Relaxed structures: SiC

A uniaxial stress strained SiC along [1-100]. Positive strain is tensile. The atoms and the rest of the lattice relaxed, so that the only stress is the imposed one.

SiC (R3m), relaxed in SOGGA (VASP):
{"group": "R3m", "cell": {"a": 3.075, "c": 67.91}, "sites": [["C", "3a", 0, 0, 0.028], ["C", "3a", 0, 0, 0.1021], ["C", "3a", 0, 0, 0.1762], ["C", "3a", 0, 0, 0.2503], ["C", "3a", 0, 0, 0.3244], ["C", "3a", 0, 0, 0.4726], ["C", "3a", 0, 0, 0.6207], ["C", "3a", 0, 0, 0.7318], ["C", "3a", 0, 0, 0.88], ["Si", "3a", 0, 0, 0.0002], ["Si", "3a", 0, 0, 0.0743], ["Si", "3a", 0, 0, 0.1484], ["Si", "3a", 0, 0, 0.2225], ["Si", "3a", 0, 0, 0.2966], ["Si", "3a", 0, 0, 0.4447], ["Si", "3a", 0, 0, 0.5929], ["Si", "3a", 0, 0, 0.704], ["Si", "3a", 0, 0, 0.8521]]}

SiC (R3m), -3% uniaxial strain along [1-100], relaxed in HSE06 (our DFT code):
{"group": "Cm", "cell": {"a": 5.163, "b": 3.096, "c": 22.742, "beta": 94.43}, "sites": [["C", "2a", 0.0253, 0, 0.084], ["C", "2a", 0.1007, 0, 0.3062], ["C", "2a", 0.1296, 0.5, 0.8621], ["C", "2a", 0.1763, 0, 0.5284], ["C", "2a", 0.2231, 0.5, 0.1953], ["C", "2a", 0.2517, 0, 0.7507], ["C", "2a", 0.3274, 0, 0.973], ["C", "2a", 0.3741, 0.5, 0.6398], ["C", "2a", 0.4786, 0, 0.4176], ["Si", "2a", 0.0698, 0, 0.2232], ["Si", "2a", 0.0984, 0.5, 0.7788], ["Si", "2a", 0.1508, 0, 0.4454], ["Si", "2a", 0.1978, 0.5, 0.1121], ["Si", "2a", 0.2208, 0, 0.6677], ["Si", "2a", 0.3018, 0, 0.8899], ["Si", "2a", 0.3488, 0.5, 0.5566], ["Si", "2a", 0.4473, 0, 0.3343], ["Si", "2a", 0.4998, 0.5, 0.0009]]}

SiC (R3m), -3% uniaxial strain along [1-100], relaxed in r2SCAN (our DFT code):
{"group": "Cm", "cell": {"a": 5.171, "b": 3.1, "c": 22.778, "beta": 94.43}, "sites": [["C", "2a", 0.0253, 0, 0.0839], ["C", "2a", 0.1008, 0, 0.3062], ["C", "2a", 0.1294, 0.5, 0.8621], ["C", "2a", 0.1762, 0, 0.5284], ["C", "2a", 0.2233, 0.5, 0.1953], ["C", "2a", 0.2517, 0, 0.7507], ["C", "2a", 0.3273, 0, 0.973], ["C", "2a", 0.3742, 0.5, 0.6398], ["C", "2a", 0.4784, 0, 0.4176], ["Si", "2a", 0.0698, 0, 0.2232], ["Si", "2a", 0.0982, 0.5, 0.7788], ["Si", "2a", 0.1508, 0, 0.4454], ["Si", "2a", 0.1979, 0.5, 0.1121], ["Si", "2a", 0.2208, 0, 0.6677], ["Si", "2a", 0.3018, 0, 0.89], ["Si", "2a", 0.3489, 0.5, 0.5566], ["Si", "2a", 0.4473, 0, 0.3343], ["Si", "2a", 0.4998, 0.5, 0.0009]]}

SiC (R3m), -3% uniaxial strain along [1-100], relaxed in SOGGA (VASP):
{"group": "Cm", "cell": {"a": 5.166, "b": 3.099, "c": 22.757, "beta": 94.44}, "sites": [["C", "2a", 0.0209, 0.5, 0.5824], ["C", "2a", 0.1264, 0, 0.3602], ["C", "2a", 0.1723, 0.5, 0.027], ["C", "2a", 0.2482, 0.5, 0.2493], ["C", "2a", 0.2777, 0, 0.8047], ["C", "2a", 0.3237, 0.5, 0.4716], ["C", "2a", 0.3696, 0, 0.1379], ["C", "2a", 0.3994, 0.5, 0.6938], ["C", "2a", 0.4749, 0.5, 0.9161], ["Si", "2a", 0.0003, 0, 0.9991], ["Si", "2a", 0.0524, 0.5, 0.6657], ["Si", "2a", 0.1515, 0, 0.4434], ["Si", "2a", 0.1977, 0.5, 0.11], ["Si", "2a", 0.2794, 0.5, 0.3323], ["Si", "2a", 0.3028, 0, 0.8879], ["Si", "2a", 0.349, 0.5, 0.5545], ["Si", "2a", 0.4011, 0, 0.2211], ["Si", "2a", 0.4306, 0.5, 0.7768]]}

SiC (R3m), -1.5% uniaxial strain along [1-100], relaxed in SOGGA (VASP):
{"group": "Cm", "cell": {"a": 5.246, "b": 3.086, "c": 22.733, "beta": 94.46}, "sites": [["C", "2a", 0.0244, 0.5, 0.5824], ["C", "2a", 0.123, 0, 0.3601], ["C", "2a", 0.1741, 0.5, 0.027], ["C", "2a", 0.249, 0.5, 0.2492], ["C", "2a", 0.2726, 0, 0.8046], ["C", "2a", 0.3238, 0.5, 0.4715], ["C", "2a", 0.3747, 0, 0.1378], ["C", "2a", 0.3986, 0.5, 0.6938], ["C", "2a", 0.4733, 0.5, 0.916], ["Si", "2a", 0.054, 0.5, 0.6657], ["Si", "2a", 0.1496, 0, 0.4435], ["Si", "2a", 0.2007, 0.5, 0.1101], ["Si", "2a", 0.2784, 0.5, 0.3324], ["Si", "2a", 0.2992, 0, 0.888], ["Si", "2a", 0.3503, 0.5, 0.5546], ["Si", "2a", 0.4043, 0, 0.2212], ["Si", "2a", 0.428, 0.5, 0.7769], ["Si", "2a", 0.5, 0.5, 0.9992]]}

SiC (R3m), +1.5% uniaxial strain along [1-100], relaxed in SOGGA (VASP):
{"group": "Cm", "cell": {"a": 5.406, "b": 3.065, "c": 22.677, "beta": 94.52}, "sites": [["C", "2a", 0.0301, 0.5, 0.5822], ["C", "2a", 0.1173, 0, 0.3599], ["C", "2a", 0.177, 0.5, 0.0268], ["C", "2a", 0.2503, 0.5, 0.2491], ["C", "2a", 0.2643, 0, 0.8044], ["C", "2a", 0.3238, 0.5, 0.4713], ["C", "2a", 0.3832, 0, 0.1377], ["C", "2a", 0.3972, 0.5, 0.6936], ["C", "2a", 0.4708, 0.5, 0.9158], ["Si", "2a", 0.0564, 0.5, 0.6659], ["Si", "2a", 0.1464, 0, 0.4437], ["Si", "2a", 0.2058, 0.5, 0.1103], ["Si", "2a", 0.2767, 0.5, 0.3326], ["Si", "2a", 0.2933, 0, 0.8882], ["Si", "2a", 0.3527, 0.5, 0.5548], ["Si", "2a", 0.4095, 0, 0.2214], ["Si", "2a", 0.4236, 0.5, 0.7771], ["Si", "2a", 0.4996, 0.5, 0.9993]]}

SiC (R3m), +3% uniaxial strain along [1-100], relaxed in HSE06 (our DFT code):
{"group": "Cm", "cell": {"a": 5.483, "b": 3.056, "c": 22.64, "beta": 94.57}, "sites": [["C", "2a", 0.032, 0.5, 0.5821], ["C", "2a", 0.1155, 0, 0.3598], ["C", "2a", 0.1779, 0.5, 0.0267], ["C", "2a", 0.2508, 0.5, 0.249], ["C", "2a", 0.2615, 0, 0.8043], ["C", "2a", 0.3238, 0.5, 0.4713], ["C", "2a", 0.3859, 0, 0.1376], ["C", "2a", 0.3968, 0.5, 0.6935], ["C", "2a", 0.4699, 0.5, 0.9158], ["Si", "2a", 0.057, 0.5, 0.666], ["Si", "2a", 0.1455, 0, 0.4437], ["Si", "2a", 0.2076, 0.5, 0.1104], ["Si", "2a", 0.276, 0.5, 0.3326], ["Si", "2a", 0.2916, 0, 0.8882], ["Si", "2a", 0.3536, 0.5, 0.5549], ["Si", "2a", 0.411, 0, 0.2215], ["Si", "2a", 0.422, 0.5, 0.7772], ["Si", "2a", 0.4996, 0.5, 0.9994]]}

SiC (R3m), +3% uniaxial strain along [1-100], relaxed in r2SCAN (our DFT code):
{"group": "Cm", "cell": {"a": 5.491, "b": 3.062, "c": 22.687, "beta": 94.57}, "sites": [["C", "2a", 0.0318, 0.5, 0.5821], ["C", "2a", 0.1156, 0, 0.3598], ["C", "2a", 0.1778, 0.5, 0.0267], ["C", "2a", 0.2508, 0.5, 0.249], ["C", "2a", 0.2617, 0, 0.8044], ["C", "2a", 0.3238, 0.5, 0.4713], ["C", "2a", 0.3857, 0, 0.1376], ["C", "2a", 0.3969, 0.5, 0.6936], ["C", "2a", 0.4699, 0.5, 0.9158], ["Si", "2a", 0.0569, 0.5, 0.666], ["Si", "2a", 0.1456, 0, 0.4437], ["Si", "2a", 0.2075, 0.5, 0.1103], ["Si", "2a", 0.2759, 0.5, 0.3326], ["Si", "2a", 0.2917, 0, 0.8882], ["Si", "2a", 0.3536, 0.5, 0.5549], ["Si", "2a", 0.4108, 0, 0.2214], ["Si", "2a", 0.422, 0.5, 0.7771], ["Si", "2a", 0.4997, 0.5, 0.9994]]}

SiC (R3m), +3% uniaxial strain along [1-100], relaxed in SOGGA (VASP):
{"group": "Cm", "cell": {"a": 5.486, "b": 3.056, "c": 22.645, "beta": 94.56}, "sites": [["C", "2a", 0.0324, 0.5, 0.5821], ["C", "2a", 0.115, 0, 0.3598], ["C", "2a", 0.1781, 0.5, 0.0267], ["C", "2a", 0.2508, 0.5, 0.249], ["C", "2a", 0.2609, 0, 0.8043], ["C", "2a", 0.3239, 0.5, 0.4713], ["C", "2a", 0.3866, 0, 0.1376], ["C", "2a", 0.3967, 0.5, 0.6935], ["C", "2a", 0.4697, 0.5, 0.9157], ["Si", "2a", 0.0573, 0.5, 0.666], ["Si", "2a", 0.1452, 0, 0.4437], ["Si", "2a", 0.2079, 0.5, 0.1104], ["Si", "2a", 0.2759, 0.5, 0.3327], ["Si", "2a", 0.2911, 0, 0.8882], ["Si", "2a", 0.3537, 0.5, 0.5549], ["Si", "2a", 0.4114, 0, 0.2215], ["Si", "2a", 0.4218, 0.5, 0.7772], ["Si", "2a", 0.4995, 0.5, 0.9994]]}

SiC (R3m), +3% uniaxial strain along [1-100], other dimensions held, relaxed in HSE06 (our DFT code):
{"group": "Cm", "cell": {"a": 5.483, "b": 3.073, "c": 22.699, "beta": 94.62}, "sites": [["C", "2a", 0.0312, 0.5, 0.5821], ["C", "2a", 0.1163, 0, 0.3598], ["C", "2a", 0.1775, 0.5, 0.0267], ["C", "2a", 0.2506, 0.5, 0.249], ["C", "2a", 0.2626, 0, 0.8043], ["C", "2a", 0.3238, 0.5, 0.4713], ["C", "2a", 0.3848, 0, 0.1376], ["C", "2a", 0.397, 0.5, 0.6935], ["C", "2a", 0.4702, 0.5, 0.9158], ["Si", "2a", 0.0567, 0.5, 0.666], ["Si", "2a", 0.1459, 0, 0.4437], ["Si", "2a", 0.2069, 0.5, 0.1104], ["Si", "2a", 0.2762, 0.5, 0.3326], ["Si", "2a", 0.2923, 0, 0.8882], ["Si", "2a", 0.3533, 0.5, 0.5549], ["Si", "2a", 0.4103, 0, 0.2215], ["Si", "2a", 0.4226, 0.5, 0.7772], ["Si", "2a", 0.4996, 0.5, 0.9994]]}

SiC (R3m), +3% uniaxial strain along [1-100], other dimensions held, relaxed in PBEsol (our DFT code):
{"group": "Cm", "cell": {"a": 5.492, "b": 3.078, "c": 22.739, "beta": 94.62}, "sites": [["C", "2a", 0.0313, 0.5, 0.5821], ["C", "2a", 0.1161, 0, 0.3598], ["C", "2a", 0.1776, 0.5, 0.0267], ["C", "2a", 0.2507, 0.5, 0.249], ["C", "2a", 0.2625, 0, 0.8043], ["C", "2a", 0.3238, 0.5, 0.4713], ["C", "2a", 0.385, 0, 0.1376], ["C", "2a", 0.397, 0.5, 0.6935], ["C", "2a", 0.4702, 0.5, 0.9158], ["Si", "2a", 0.0568, 0.5, 0.666], ["Si", "2a", 0.1458, 0, 0.4437], ["Si", "2a", 0.207, 0.5, 0.1104], ["Si", "2a", 0.2762, 0.5, 0.3326], ["Si", "2a", 0.2921, 0, 0.8882], ["Si", "2a", 0.3533, 0.5, 0.5549], ["Si", "2a", 0.4105, 0, 0.2215], ["Si", "2a", 0.4225, 0.5, 0.7772], ["Si", "2a", 0.4996, 0.5, 0.9994]]}

SiC (R3m), +3% uniaxial strain along [1-100], other dimensions held, relaxed in r2SCAN (our DFT code):
{"group": "Cm", "cell": {"a": 5.491, "b": 3.078, "c": 22.74, "beta": 94.62}, "sites": [["C", "2a", 0.0311, 0.5, 0.5821], ["C", "2a", 0.1164, 0, 0.3598], ["C", "2a", 0.1775, 0.5, 0.0267], ["C", "2a", 0.2506, 0.5, 0.249], ["C", "2a", 0.2628, 0, 0.8044], ["C", "2a", 0.3238, 0.5, 0.4713], ["C", "2a", 0.3847, 0, 0.1376], ["C", "2a", 0.3971, 0.5, 0.6936], ["C", "2a", 0.4702, 0.5, 0.9158], ["Si", "2a", 0.0566, 0.5, 0.666], ["Si", "2a", 0.146, 0, 0.4437], ["Si", "2a", 0.2069, 0.5, 0.1103], ["Si", "2a", 0.2762, 0.5, 0.3326], ["Si", "2a", 0.2924, 0, 0.8882], ["Si", "2a", 0.3533, 0.5, 0.5549], ["Si", "2a", 0.4102, 0, 0.2214], ["Si", "2a", 0.4226, 0.5, 0.7771], ["Si", "2a", 0.4997, 0.5, 0.9994]]}

SiC (R3m), +3% uniaxial strain along [1-100], other dimensions held, relaxed in SOGGA (VASP):
{"group": "Cm", "cell": {"a": 5.486, "b": 3.075, "c": 22.71, "beta": 94.62}, "sites": [["C", "2a", 0.0315, 0.5, 0.5821], ["C", "2a", 0.1159, 0, 0.3598], ["C", "2a", 0.1777, 0.5, 0.0267], ["C", "2a", 0.2507, 0.5, 0.249], ["C", "2a", 0.2622, 0, 0.8043], ["C", "2a", 0.3239, 0.5, 0.4713], ["C", "2a", 0.3853, 0, 0.1376], ["C", "2a", 0.3969, 0.5, 0.6935], ["C", "2a", 0.4701, 0.5, 0.9157], ["Si", "2a", 0.0569, 0.5, 0.666], ["Si", "2a", 0.1457, 0, 0.4437], ["Si", "2a", 0.2071, 0.5, 0.1104], ["Si", "2a", 0.2762, 0.5, 0.3327], ["Si", "2a", 0.2919, 0, 0.8882], ["Si", "2a", 0.3533, 0.5, 0.5549], ["Si", "2a", 0.4107, 0, 0.2215], ["Si", "2a", 0.4224, 0.5, 0.7772], ["Si", "2a", 0.4996, 0.5, 0.9994]]}
